Relaxed structures: LaYAl2O6

A uniaxial stress strained LaYAl2O6 along [001]. Positive strain is tensile. The atoms and the rest of the lattice relaxed, so that the only stress is the imposed one.

LaYAl2O6 (I-42m), -1.5% uniaxial strain along [001], relaxed in PBEsol (Quantum ESPRESSO):
{"group": "I-42m", "cell": {"a": 5.288, "c": 7.432}, "sites": [["Al", "4d", 0, 0.5, 0.25], ["La", "2b", 0, 0, 0.5], ["O", "4c", 0, 0.5, 0], ["O", "8i", 0.2006, 0.2006, 0.7619], ["Y", "2a", 0, 0, 0]]}

LaYAl2O6 (I-42m), -3% uniaxial strain along [001], relaxed in PBEsol (Quantum ESPRESSO):
{"group": "I-42m", "cell": {"a": 5.314, "c": 7.319}, "sites": [["Al", "4d", 0, 0.5, 0.25], ["La", "2b", 0, 0, 0.5], ["O", "4c", 0, 0.5, 0], ["O", "8i", 0.202, 0.202, 0.7616], ["Y", "2a", 0, 0, 0]]}

LaYAl2O6 (I-42m), -4.5% uniaxial strain along [001], relaxed in PBEsol (Quantum ESPRESSO):
{"group": "I-42m", "cell": {"a": 5.342, "c": 7.206}, "sites": [["Al", "4d", 0, 0.5, 0.25], ["La", "2b", 0, 0, 0.5], ["O", "4c", 0, 0.5, 0], ["O", "8i", 0.2035, 0.2035, 0.7614], ["Y", "2a", 0, 0, 0]]}

LaYAl2O6 (I-42m), -4.5% uniaxial strain along [001], other dimensions held, relaxed in PBEsol (Quantum ESPRESSO):
{"group": "I-42m", "cell": {"a": 5.262, "c": 7.206}, "sites": [["Al", "4d", 0, 0.5, 0.25], ["La", "2b", 0, 0, 0.5], ["O", "4c", 0, 0.5, 0], ["O", "8i", 0.2047, 0.2047, 0.7614], ["Y", "2a", 0, 0, 0]]}
